Tetragonal Nb5FeRh10C4 from first principles

The starting structure is that of Nb5Ru10NiB4 (P4/m), with Ni replaced by Fe, B replaced by C, and Ru replaced by Rh.

Method
VASP relaxed the atoms and the lattice in PBE, with PBE PAW potentials (C, Fe_pv, Nb_pv, Rh_pv), a 520 eV cutoff, Gaussian smearing of 0.1 eV and 3×3×10 k-points along the computed cell's own vectors. The spins are collinear and spin–orbit coupling is left out, so no moment has an orbital part. An atom's moment is the part within a sphere round it, so the atoms' moments needn't add up to the cell's. In a test, such moments on V to Ni lay typically 0.2 to 0.4 μB from measured ordered moments.

Computing times, on virtual CPUs of a shared Intel Xeon server
Method | k-points | Work | Runs | Total CPU time
PBE (VASP) | 3×3×10 | 1 cell of 20 atoms, relaxed | 3 | 1.7 h
A total includes any relaxation, mostly from another method's geometry, and further runs for band edges, spin states, other properties or references, whose cells and meshes can differ.

A machine-learned potential finds that the relaxed structure, once disturbed, distorts and gains about 114 meV per atom or more. The PBE formation energy is against the pure elements, each relaxed by the same method, and has no fitted corrections. In a test on known compounds, such values lay typically 0.05 eV per atom from measured enthalpies, and over 0.18 in one case of ten.

Structure
The crystal is tetragonal (P4/m). Its 20-atom cell in extended XYZ format, in Å:
20
Lattice="9.757 0 0 0 9.757 0 0 0 2.8224" pbc="T T T"
C 5.998 8.474 0
C 3.759 1.283 0
C 1.283 5.998 0
C 8.474 3.759 0
Fe 4.878 4.878 0
Nb 7.975 6.697 0
Nb 1.782 3.06 0
Nb 3.06 7.975 0
Nb 6.697 1.782 0
Nb 0 0 0
Rh 4.878 0 1.411
Rh 0 4.878 1.411
Rh 5.42 7.044 1.411
Rh 4.337 2.713 1.411
Rh 0.705 7.415 1.411
Rh 9.052 2.342 1.411
Rh 2.713 5.42 1.411
Rh 7.044 4.337 1.411
Rh 2.342 0.705 1.411
Rh 7.415 9.052 1.411

Spin moments in μB, in the same order of atoms:
PBE: 0.00 0.00 0.00 0.00 2.97 0.01 0.01 0.01 0.01 −0.05 0.02 0.02 0.11 0.11 −0.02 −0.02 0.11 0.11 −0.02 −0.02

Results
Property | Method and value
Net spin moment of the 20-atom cell | PBE gives 3.37 μB
Formation energy | PBE gives 0.063 eV/atom
Volume | PBE gives 13.43 Å³ per atom

In PBE the state given has parallel spins, and no gap or one of under 0.1 eV. Its spins started with sizes of 3 μB on Fe. The crystal was relaxed from a start with parallel spins. No other order was tried, so the true one is left open. The relaxation kept the symmetry of the atoms and their starting spins. Any distortions of under 0.02 Å were then averaged out.

As the formation energy is positive, the crystal is unstable against its elements in this method.